Tetragonal IrPtRh2Ni2Al6 from first principles

IrPtRh2Ni2Al6 was built from IrRhNiAl3 (P4mm; itself made from NiAl by substitution) by replacing 50% of the Ir by Pt in an ordered pattern.

VASP relaxed the cell in PBE, with PBE PAW potentials (Al, Ni, Rh_pv, Ir, Pt), a 450 eV cutoff, Gaussian smearing of 0.1 eV. A copy was also relaxed with the machine-learned potential MACE-MPA-0.

Computing times, on virtual CPUs of a shared server
Method | k-points | One run
PBE (VASP) | 8×8×8 | 3.3 min on 2 CPUs
MACE-MPA-0 | n/a | under 1 s on 1 CPU
One run is the wall time to compute the 12-atom cell from scratch, at fixed geometry with those k-points, plus any analysis of its bands, orbitals and charges, which differs between methods.

The density of states is a broadened average over interpolated bands, and can be 20% or more from the value at the Fermi level itself. The properties listed below are for a state with no moment on Ni. A review of the runs doubts the density of states, as the average over energy may be far from the value at the Fermi level itself, and can even change the other way.

data_IrPtRh2Ni2Al6
_symmetry_space_group_name_H-M 'I4mm'
_symmetry_Int_Tables_number 107
_cell_length_a 4.157
_cell_length_b 4.157
_cell_length_c 18.477
_cell_angle_alpha 90
_cell_angle_beta 90
_cell_angle_gamma 90
loop_
_atom_site_label
_atom_site_fract_x
_atom_site_fract_y
_atom_site_fract_z
Al1 0 0.5 0.4122
Al2 0 0.5 0.2579
Al3 0 0.5 0.0797
Ni1 0 0 0.3374
Ni2 0 0 0.8325
Rh1 0 0 0.9954
Rh2 0 0 0.4986
Pt1 0 0 0.1682
Ir1 0 0 0.6683

At 0 K, MACE-MPA-0 finds no imaginary vibration in a supercell of 48 atoms. Its PBE energy of mixing from IrRhNiAl3 and PtRhNiAl3 in the P4mm structure is +5 meV/atom.

Property | Method and value
Formation energy (eV/atom) | PBE gives −0.877, MACE-MPA-0 gives −0.888
Volume per atom (Å³) | PBE gives 13.30, MACE-MPA-0 gives 13.21
Bulk modulus (GPa) | MACE-MPA-0 gives 196
Density of states within 0.4 eV of E_F (states/eV per atom) | PBE gives 0.38

It has no band gap in PBE.